Relaxed structures: CuAl4

Films of CuAl4 with (10-11) faces were cut to different thicknesses. Each has the bulk's composition, and bare surfaces. Indices refer to the conventional cell of the ordered crystal (R-3m). On the cubic axes of the simpler crystal in which Al and Cu aren't told apart, (10-11) is of the type {733}. The in-plane lattice was held at the bulk's, and all atoms relaxed.

CuAl4 (R-3m), relaxed in r2SCAN:
{"group": "R-3m", "cell": {"a": 2.786, "c": 33.296}, "sites": [["Al", "6c", 0, 0, 0.202], ["Al", "6c", 0, 0, 0.3943], ["Cu", "3a", 0, 0, 0]]}

CuAl4 (R-3m), relaxed in PBEsol:
{"group": "R-3m", "cell": {"a": 2.794, "c": 33.342}, "sites": [["Al", "6c", 0, 0, 0.2023], ["Al", "6c", 0, 0, 0.3937], ["Cu", "3a", 0, 0, 0]]}

The (10-11) surface of CuAl4 (R-3m), 4.9 Å film, relaxed in r2SCAN:
10
Lattice="11.217 0.0269 0 -0.3525 2.763 0 0 0 17.3406" pbc="T T F"
Al 9.039 2.557 7.213
Al 4.588 0.585 7.306
Al 2.061 0.263 7.617
Cu -0.073 1.395 7.665
Al 6.574 2.243 7.728
Al 3.576 1.86 9.612
Al 8.441 1.077 9.723
Cu 10.223 2.708 9.676
Al 5.914 0.754 10.034
Al 1.11 1.546 10.127

The (10-11) surface of CuAl4 (R-3m), 4.9 Å film, relaxed in PBEsol:
10
Lattice="11.2328 0.0246 0 -0.3535 2.7715 0 0 0 17.3406" pbc="T T F"
Al 9.057 2.564 7.238
Al 4.596 0.586 7.273
Al 2.058 0.262 7.548
Cu -0.071 1.399 7.675
Al 6.581 2.248 7.763
Al 3.582 1.865 9.577
Cu 10.234 2.714 9.665
Al 8.459 1.079 9.793
Al 5.921 0.755 10.067
Al 1.106 1.549 10.102

The (10-11) surface of CuAl4 (R-3m), 7.3 Å film, relaxed in r2SCAN:
15
Lattice="11.217 0.0269 0 -0.3525 2.763 0 0 0 19.7686" pbc="T T F"
Al 4.428 0.565 6.927
Al 8.852 2.533 6.927
Cu 10.896 1.39 7.779
Al 1.905 0.243 7.994
Al 6.395 2.22 7.979
Al 8.693 1.109 9.336
Al 3.889 1.9 9.348
Cu 10.505 2.744 9.884
Al 6.257 0.798 10.421
Al 1.453 1.589 10.432
Al 3.751 0.478 11.79
Al 8.241 2.455 11.774
Cu 10.467 1.335 11.989
Al 1.294 0.165 12.842
Al 5.718 2.133 12.841

The (10-11) surface of CuAl4 (R-3m), 7.3 Å film, relaxed in PBEsol:
15
Lattice="11.2328 0.0246 0 -0.3535 2.7715 0 0 0 19.7686" pbc="T T F"
Al 4.416 0.563 6.924
Al 8.865 2.539 6.918
Cu 10.894 1.39 7.794
Al 1.888 0.241 7.963
Al 6.403 2.225 7.956
Al 8.713 1.111 9.348
Al 3.891 1.905 9.354
Cu 10.519 2.75 9.884
Al 6.269 0.8 10.415
Al 1.447 1.593 10.42
Al 3.756 0.479 11.813
Al 8.271 2.463 11.806
Cu 10.498 1.339 11.974
Al 5.743 2.141 12.845
Al 1.294 0.165 12.85

The (10-11) surface of CuAl4 (R-3m), 9.7 Å film, relaxed in r2SCAN:
20
Lattice="11.217 0.0269 0 -0.3525 2.763 0 0 0 22.1966" pbc="T T F"
Al 8.771 2.523 6.85
Al 4.274 0.545 6.967
Cu 10.777 1.375 7.834
Al 6.306 2.208 7.893
Al 1.784 0.228 8.135
Al 8.639 1.102 9.221
Al 3.854 1.896 9.379
Cu 10.447 2.737 10.013
Al 6.257 0.798 10.389
Al 1.441 1.588 10.597
Al 8.349 2.469 11.6
Al 3.885 0.496 11.807
Cu 10.56 1.347 12.183
Al 5.936 2.161 12.817
Al 1.504 0.192 12.976
Al 8.359 1.066 14.061
Al 3.484 1.848 14.304
Cu 10.23 2.709 14.363
Al 5.868 0.749 15.229
Al 1.019 1.534 15.347

The (10-11) surface of CuAl4 (R-3m), 9.7 Å film, relaxed in PBEsol:
20
Lattice="11.2328 0.0246 0 -0.3535 2.7715 0 0 0 22.1966" pbc="T T F"
Al 4.287 0.547 6.947
Al 8.817 2.533 6.856
Cu 10.799 1.378 7.872
Al 6.334 2.216 7.862
Al 1.791 0.228 8.081
Al 8.658 1.104 9.242
Al 3.869 1.902 9.374
Cu 10.454 2.742 10.027
Al 6.269 0.8 10.386
Al 1.433 1.591 10.563
Al 8.37 2.476 11.633
Al 3.888 0.496 11.811
Cu 10.582 1.35 12.17
Al 5.934 2.165 12.822
Al 1.499 0.191 12.955
Al 8.365 1.067 14.116
Al 3.469 1.851 14.334
Cu 10.237 2.714 14.325
Al 5.87 0.749 15.249
Al 0.986 1.534 15.341
